Computed properties of Cu4SiP10 (R3m)

This crystal was modelled from Cu4SnP10 (R3m) by replacing Sn by Si.

The DFT code relaxed the cell in PBEsol, with the DFT code's soft PAW datasets, plane waves to 420 eV, Gaussian smearing of 0.1 eV. A copy was also relaxed with the machine-learned potential MACE-MPA-0.

Computing times, on virtual CPUs of a shared Intel Xeon (Granite Rapids) server
Method | k-points | One run
PBEsol | 6×6×6 | 2.6 min on 1 CPU
MACE-MPA-0 | n/a | under 1 s on 1 CPU
One run is the wall time to compute the 15-atom cell from scratch, at fixed geometry with those k-points, plus any analysis of its bands, orbitals and charges, which differs between methods.

The density of states is a broadened average over interpolated bands, and can be 20% or more from the value at the Fermi level itself. The formation energy's elemental references include orthorhombic P.

The crystal is trigonal (R3m). Its primitive cell in POSCAR format:
Cu4SiP10
1.0
3.4949 2.0178 5.7723
-3.4949 2.0178 5.7723
0 -4.0356 5.7723
P Cu Si
10 4 1
Direct
0.0083 0.0083 0.4991
0.0083 0.4991 0.0083
0.8762 0.8762 0.8762
0.8809 0.8809 0.3802
0.9975 0.4996 0.4996
0.4991 0.0083 0.0083
0.8809 0.3802 0.8809
0.3802 0.8809 0.8809
0.4996 0.9975 0.4996
0.4996 0.4996 0.9975
0.0017 0.0017 0.0017
0.7907 0.4032 0.4032
0.4032 0.4032 0.7907
0.4032 0.7907 0.4032
0.4151 0.4151 0.4151

Formation energy (eV/atom): PBEsol gives −0.115, MACE-MPA-0 gives −0.098
Volume per atom (Å³): PBEsol gives 16.28, MACE-MPA-0 gives 16.81
Bulk modulus (GPa): MACE-MPA-0 gives 76
Density of states within 0.4 eV of E_F (states/eV per atom): PBEsol gives 0.11

It has no band gap in PBEsol.

At 0 K, MACE-MPA-0 finds no imaginary vibration at the zone centre.